Computed properties of TiCoFe4 (F-43m)

TiCoFe4 was derived from TiMnFe4 (F-43m) by replacing Mn by Co.

Method
Structure relaxed by r2SCAN in the program VASP. Relaxed separately: PBEsol (VASP) and the machine-learned potential PET-OMat-S.

Computing times, on virtual CPUs of a shared Intel Xeon server
Method | k-points | One run
r2SCAN (VASP) | 9×9×9 | not given
PBEsol (VASP) | 9×9×9 | not given
RPA@PBEsol (VASP) | n/a | not given
PET-OMat-S | n/a | under 1 s on 1 CPU
PBEsol+DMFT (w2dynamics) | 16×16×16 | 12 min on 8 CPUs
One run is the wall time to compute the 6-atom cell from scratch, at fixed geometry with those k-points, plus any analysis of its bands, orbitals and charges, which differs between methods. The RPA's time for a cell covers about twenty starts of its program, on the primitive cell and several k-meshes, which count as one run. DMFT's k-points and times are for primitive cells, which can have fewer atoms, and one run covers its bands and all the iterations of its loop.

r2SCAN tends to overstate a metal's moments. The density of states is a broadened average over interpolated bands, and can be 20% or more from the value at the Fermi level itself. The spins were started parallel, and another order may lie lower.

Structure
Cubic, F-43m (No. 216), with a = 6.705 Å
Ti 4a (0, 0, 0)
Co 4c (1/4, 1/4, 1/4)
Fe 16e (0.125, 0.125, 0.625)

Properties
Property | Method and value
Formation energy (eV/atom) | PBEsol gives −0.097, PET-OMat-S gives −0.102
Spin moment per atom (μB) | PBEsol gives 1.28
Volume per atom (Å³) | PBEsol gives 11.55, PET-OMat-S gives 12.08
Bulk modulus (GPa) | PET-OMat-S gives 161
Density of states at E_F (states/eV per atom) | PBEsol gives 1.38

Dynamical mean-field theory (PBEsol+DMFT in w2dynamics; U = 7.3 eV and J = 0.88 eV on Co d; U = 6.6 eV and J = 0.82 eV on Fe d; U = 3.7 eV and J = 0.57 eV on Ti d) describes the paramagnet at 600 K. Such results depend on U and J. The paramagnet is a metal whose quasiparticles are damped, so its mass enhancement is rough. It has a mass enhancement of 3.0 and unscreened d moments of up to 1.2 μB.

Stability
At 0 K, PET-OMat-S finds no imaginary vibration in a supercell of 48 atoms. The RPA's numerical error is about 5 meV per atom in a crystal with a clear gap and 15 in one without (40 in a magnetic metal), or at times three times that, so it doesn't resolve smaller differences. Its formation energies count from magnetic elements whose own energies can be 0.1 to 0.2 eV per atom off. In RPA@PBEsol (VASP), at the r2SCAN geometry and so with some strain energy, this crystal's formation energy from the elements is −0.046 eV/atom.